Crystal record: TiIrCuIn (F-43m)

TiIrCuIn was modelled from ZrIrCuIn (F-43m) by replacing Zr by Ti.

Method
VASP relaxed the cell in r2SCAN, with PBE PAW potentials (Ti_sv, Cu, In_d, Ir), a 500 eV cutoff, Gaussian smearing of 0.1 eV. That geometry also served for the hybrid HSE06 (VASP) and RPA@r2SCAN (VASP). A copy was also relaxed with PBEsol (VASP).

Computing times, on virtual CPUs of a shared Intel Xeon server
Method | k-points | One run
r2SCAN (VASP) | 11×11×11 | not given
PBEsol (VASP) | 11×11×11 | not given
SCAN (GPAW) | 11×11×11 | 2.1 min on 2 CPUs
HSE06 (VASP) | 10×10×10 | not given
RPA@r2SCAN (VASP) | n/a | not given
PBEsol+DMFT (w2dynamics) | 16×16×16 | not given
One run is the wall time to compute the 4-atom cell from scratch, at fixed geometry with those k-points, plus any analysis of its bands, orbitals and charges, which differs between methods. HSE06 (VASP) takes its exact exchange from every second k-point along each axis. The RPA's time for a cell covers about twenty starts of its program, on the primitive cell and several k-meshes, which count as one run. DMFT's k-points and times are for primitive cells, which can have fewer atoms, and one run covers its bands and all the iterations of its loop.

The RPA's numerical error is about 5 meV per atom in a crystal with a clear gap and 15 in one without, or at times three times that, so it doesn't resolve smaller differences. The Fermi velocity is from interpolated bands, which at times puts it 10 to 20% too low. HSE06 tends to make a metal's bands too wide and its moments too large, so a GGA is often nearer to measurement. The density of states is a broadened average over interpolated bands, and can be 20% or more from the value at the Fermi level itself.

Structure
Cubic, F-43m (No. 216), with a = 6.289 Å
Cu 4d (1/4, 1/4, 3/4)
Ti 4a (0, 0, 0)
In 4b (0, 0, 1/2)
Ir 4c (1/4, 1/4, 1/4)

Properties
Property | Method and value
Formation energy (eV/atom) | r2SCAN gives −0.418, PBEsol gives −0.344, RPA@r2SCAN gives −0.383
Volume per atom (Å³) | r2SCAN gives 15.54, PBEsol gives 15.26
Bulk modulus (GPa) | r2SCAN gives 177, PBEsol gives 180
Density of states at E_F (states/eV per atom) | r2SCAN gives 0.79, HSE06 gives 0.62, PBEsol gives 0.85
Shear modulus (GPa) | r2SCAN gives 36, PBEsol gives 33
Highest phonon at Γ (cm⁻¹) | PBEsol gives 213
Mean Fermi velocity (10⁵ m/s) | r2SCAN gives 3.1, HSE06 gives 4.1, PBEsol gives 2.8

It has no band gap in r2SCAN, and the states at the Fermi level are mainly Ti d and Ir d. It has none in HSE06 either. Dynamical mean-field theory (PBEsol+DMFT in w2dynamics; U = 3.7 eV and J = 0.57 eV on Ti d) describes the paramagnet at 600 K. Such results depend on U and J. The paramagnet is a Fermi liquid. It has a mass enhancement of 1.1 and no large unscreened d moment.

Stability
At 0 K, PBEsol finds no imaginary vibration at the zone centre.